Computed properties of Pb2Si11C (Imm2)

This crystal was modelled from Sn2Si11C (Imm2; itself made from Si by substitution) by replacing Sn by Pb.

How was it computed?
Structure relaxed by r2SCAN in the program VASP. Also run on that structure: the hybrid HSE06 (VASP). Relaxed separately: PBEsol (VASP).

Computing times, on virtual CPUs of a shared Intel Xeon server
Method | k-points | One run
r2SCAN (VASP) | 8×8×8 | 5.7 min on 8 CPUs
PBEsol (VASP) | 8×8×8 | 2.7 min on 8 CPUs
v2-sregTM (VASP) | 8×8×8 | 4.8 min on 6 CPUs
HSE06 (VASP) | 8×8×8 | 2.6 h on 16 CPUs
One run is the wall time to compute the 14-atom cell from scratch, at fixed geometry with those k-points, plus any analysis of its bands, orbitals and charges, which differs between methods. HSE06 (VASP) takes its exact exchange from every second k-point along each axis.

The formation energy's elemental references include diamond-cubic C. HSE06 tends to make a metal's bands too wide and its moments too large, so a GGA is often nearer to measurement. The density of states is a broadened average over interpolated bands, and can be 20% or more from the value at the Fermi level itself.

Where are the atoms?
The crystal is orthorhombic (Imm2). Its primitive cell in extended XYZ format, in Å:
14
Lattice="0 -3.871 0 -3.8124 0 0 1.9062 -1.9355 -19.633" pbc="T T T"
C 0 -3.871 -14.349
Si -1.906 -3.871 -3.771
Si 0 -3.871 -2.432
Si 0 -1.936 -7.257
Si -1.906 -3.871 -9.926
Si 0 -3.871 -8.578
Si 0 -1.936 -13.462
Si -1.906 -3.871 -15.305
Si 0 -1.936 -17.987
Si -1.906 -1.936 -16.627
Si 0 -1.936 -1.074
Si 0 -3.871 -19.336
Pb -1.906 -1.936 -5.497
Pb -1.906 -1.936 -11.647

What does the calculation predict?
Method | Formation energy (eV/atom) | Volume per atom (Å³) | Density of states within 0.4 eV of E_F (states/eV per atom)
r2SCAN | 0.346 | 20.70 | 0.16
HSE06 | n/a | n/a | 0.11
PBEsol | 0.339 | 20.51 | 0.23

It has no band gap in r2SCAN. It has none in HSE06 either.

What is known of its stability?
At 0 K, the machine-learned potential PET-OMat-S finds no imaginary vibration in a supercell of 56 atoms. In r2SCAN it is unstable against its elements.